Relaxed structures: V3Ge

A uniaxial stress strained V3Ge along [110]. Positive strain is tensile. The atoms and the rest of the lattice relaxed, so that the only stress is the imposed one.

V3Ge (Pm-3n), relaxed in vdW-DF3-opt1 (Quantum ESPRESSO):
{"group": "Pm-3n", "cell": {"a": 4.71}, "sites": [["Ge", "2a", 0, 0, 0], ["V", "6c", 0, 0.5, 0.25]]}

V3Ge (Pm-3n), relaxed in rSCAN (VASP):
{"group": "Pm-3n", "cell": {"a": 4.734}, "sites": [["Ge", "2a", 0, 0, 0], ["V", "6c", 0, 0.5, 0.25]]}

V3Ge (Pm-3n), +0.5% uniaxial strain along [110], relaxed in r2SCAN (our DFT code):
{"group": "Cccm", "cell": {"a": 6.684, "b": 6.732, "c": 4.727}, "sites": [["Ge", "4e", 0.25, 0.25, 0], ["V", "4b", 0, 0.5, 0.25], ["V", "8l", 0.1256, 0.1235, 0.5]]}

V3Ge (Pm-3n), +0.5% uniaxial strain along [110], relaxed in PBEsol (our DFT code):
{"group": "Cccm", "cell": {"a": 6.643, "b": 6.687, "c": 4.692}, "sites": [["Ge", "4e", 0.25, 0.25, 0], ["V", "4b", 0, 0.5, 0.25], ["V", "8l", 0.1256, 0.1228, 0.5]]}

V3Ge (Pm-3n), +0.5% uniaxial strain along [110], relaxed in vdW-DF3-opt1 (Quantum ESPRESSO):
{"group": "Cccm", "cell": {"a": 6.647, "b": 6.694, "c": 4.697}, "sites": [["Ge", "4e", 0.25, 0.25, 0], ["V", "4b", 0, 0.5, 0.25], ["V", "8l", 0.1258, 0.1228, 0.5]]}

V3Ge (Pm-3n), +0.5% uniaxial strain along [110], relaxed in HSE06 (our DFT code) (doubtful: the cells may differ in a second way, such as a distortion that only some of them made, so their differences needn't come from the stated change):
{"group": "Cccm", "cell": {"a": 6.691, "b": 6.705, "c": 4.678}, "sites": [["Ge", "4e", 0.25, 0.25, 0], ["V", "4b", 0, 0.5, 0.25], ["V", "8l", 0.1234, 0.123, 0.5]]}

V3Ge (Pm-3n), +1% uniaxial strain along [110], relaxed in r2SCAN (our DFT code):
{"group": "Cccm", "cell": {"a": 6.671, "b": 6.765, "c": 4.718}, "sites": [["Ge", "4e", 0.25, 0.25, 0], ["V", "4b", 0, 0.5, 0.25], ["V", "8l", 0.1262, 0.1222, 0.5]]}

V3Ge (Pm-3n), +1% uniaxial strain along [110], relaxed in PBEsol (our DFT code):
{"group": "Cccm", "cell": {"a": 6.631, "b": 6.721, "c": 4.683}, "sites": [["Ge", "4e", 0.25, 0.25, 0], ["V", "4b", 0, 0.5, 0.25], ["V", "8l", 0.126, 0.1215, 0.5]]}

V3Ge (Pm-3n), +1% uniaxial strain along [110], relaxed in vdW-DF3-opt1 (Quantum ESPRESSO):
{"group": "Cccm", "cell": {"a": 6.633, "b": 6.727, "c": 4.689}, "sites": [["Ge", "4e", 0.25, 0.25, 0], ["V", "4b", 0, 0.5, 0.25], ["V", "8l", 0.1263, 0.1214, 0.5]]}

V3Ge (Pm-3n), +1.5% uniaxial strain along [110], relaxed in r2SCAN (our DFT code):
{"group": "Cccm", "cell": {"a": 6.659, "b": 6.799, "c": 4.711}, "sites": [["Ge", "4e", 0.25, 0.25, 0], ["V", "4b", 0, 0.5, 0.25], ["V", "8l", 0.1266, 0.1212, 0.5]]}

V3Ge (Pm-3n), +1.5% uniaxial strain along [110], relaxed in PBEsol (our DFT code):
{"group": "Cccm", "cell": {"a": 6.619, "b": 6.754, "c": 4.677}, "sites": [["Ge", "4e", 0.25, 0.25, 0], ["V", "4b", 0, 0.5, 0.25], ["V", "8l", 0.1265, 0.1206, 0.5]]}

V3Ge (Pm-3n), +1.5% uniaxial strain along [110], relaxed in vdW-DF3-opt1 (Quantum ESPRESSO):
{"group": "Cccm", "cell": {"a": 6.62, "b": 6.76, "c": 4.683}, "sites": [["Ge", "4e", 0.25, 0.25, 0], ["V", "4b", 0, 0.5, 0.25], ["V", "8l", 0.1268, 0.1206, 0.5]]}

V3Ge (Pm-3n), +1.5% uniaxial strain along [110], relaxed in rSCAN (VASP):
{"group": "Cccm", "cell": {"a": 6.637, "b": 6.795, "c": 4.715}, "sites": [["Ge", "4e", 0.25, 0.25, 0], ["V", "4b", 0, 0.5, 0.25], ["V", "8l", 0.1283, 0.1207, 0.5]]}

V3Ge (Pm-3n), +1.5% uniaxial strain along [110], relaxed in HSE06 (our DFT code) (doubtful: the cells may differ in a second way, such as a distortion that only some of them made, so their differences needn't come from the stated change):
{"group": "Cccm", "cell": {"a": 6.652, "b": 6.772, "c": 4.677}, "sites": [["Ge", "4e", 0.25, 0.25, 0], ["V", "4b", 0, 0.5, 0.25], ["V", "8l", 0.1248, 0.1217, 0.5]]}

V3Ge (Pm-3n), +1.5% uniaxial strain along [110], other dimensions held, relaxed in r2SCAN (our DFT code):
{"group": "Cccm", "cell": {"a": 6.698, "b": 6.799, "c": 4.736}, "sites": [["Ge", "4e", 0.25, 0.25, 0], ["V", "4b", 0, 0.5, 0.25], ["V", "8l", 0.1262, 0.1221, 0.5]]}

V3Ge (Pm-3n), +1.5% uniaxial strain along [110], other dimensions held, relaxed in PBEsol (our DFT code):
{"group": "Cccm", "cell": {"a": 6.654, "b": 6.754, "c": 4.705}, "sites": [["Ge", "4e", 0.25, 0.25, 0], ["V", "4b", 0, 0.5, 0.25], ["V", "8l", 0.1263, 0.1214, 0.5]]}

V3Ge (Pm-3n), +1.5% uniaxial strain along [110], other dimensions held, relaxed in vdW-DF3-opt1 (Quantum ESPRESSO):
{"group": "Cccm", "cell": {"a": 6.66, "b": 6.76, "c": 4.71}, "sites": [["Ge", "4e", 0.25, 0.25, 0], ["V", "4b", 0, 0.5, 0.25], ["V", "8l", 0.1264, 0.1213, 0.5]]}

V3Ge (Pm-3n), +1.5% uniaxial strain along [110], other dimensions held, relaxed in HSE06 (our DFT code) (doubtful: the cells may differ in a second way, such as a distortion that only some of them made, so their differences needn't come from the stated change):
{"group": "Cccm", "cell": {"a": 6.672, "b": 6.772, "c": 4.717}, "sites": [["Ge", "4e", 0.25, 0.25, 0], ["V", "4b", 0, 0.5, 0.25], ["V", "8l", 0.1252, 0.1221, 0.5]]}
